Computed properties of In2Ga5N5Sb2 (R3m)

In2Ga5N5Sb2 was built from In2Ga5As5Sb2 (R3m; itself made from GaAs by substitution) by replacing As by N.

Method
r2SCAN: meta-GGA DFT (VASP), gave the structure
SevenNet-0: machine-learned potential, relaxed for itself

Computing times, on virtual CPUs of a shared Intel Xeon server
Method | k-points | One run
r2SCAN (VASP) | 10×10×10 | 5.2 min on 16 CPUs
HSE06 (VASP) | 5×5×5 | 3.1 h on 16 CPUs
SevenNet-0 | n/a | under 1 s on 1 CPU
One run is the wall time to compute the 14-atom cell from scratch, at fixed geometry with those k-points, plus any analysis of its bands, orbitals and charges, which differs between methods.

An atom moved by 1.7 Å as the cell relaxed, so its bonds may not be those that it was built with. The cell's proportions changed by 26% as it relaxed. A machine-learned potential finds that this structure, once disturbed, distorts and gains at least 44 meV per atom. The density of states is a broadened average over interpolated bands, and can be 20% or more from the value at the Fermi level itself.

Structure
data_In2Ga5N5Sb2
_symmetry_space_group_name_H-M 'R3m'
_symmetry_Int_Tables_number 160
_cell_length_a 3.343
_cell_length_b 3.343
_cell_length_c 71.791
_cell_angle_alpha 90
_cell_angle_beta 90
_cell_angle_gamma 120
loop_
_atom_site_label
_atom_site_fract_x
_atom_site_fract_y
_atom_site_fract_z
Ga1 0 0 0.0275
Ga2 0 0 0.7298
Ga3 0 0 0.1405
Ga4 0 0 0.8428
Ga5 0 0 0.2911
N1 0 0 0.0545
N2 0 0 0.7564
N3 0 0 0.4652
N4 0 0 0.1675
N5 0 0 0.8695
In1 0 0 0.4351
In2 0 0 0.5483
Sb1 0 0 0.5883
Sb2 0 0 0.3335

Stability
At 0 K, SevenNet-0 finds a vibration that is very soft or unstable.

Properties
Property | r2SCAN | SevenNet-0
Formation energy (eV/atom) | −0.152 | −0.080
Volume per atom (Å³) | 16.54 | 16.86
Density of states within 0.4 eV of E_F (states/eV per atom) | 0.16 | n/a

It has no band gap in r2SCAN.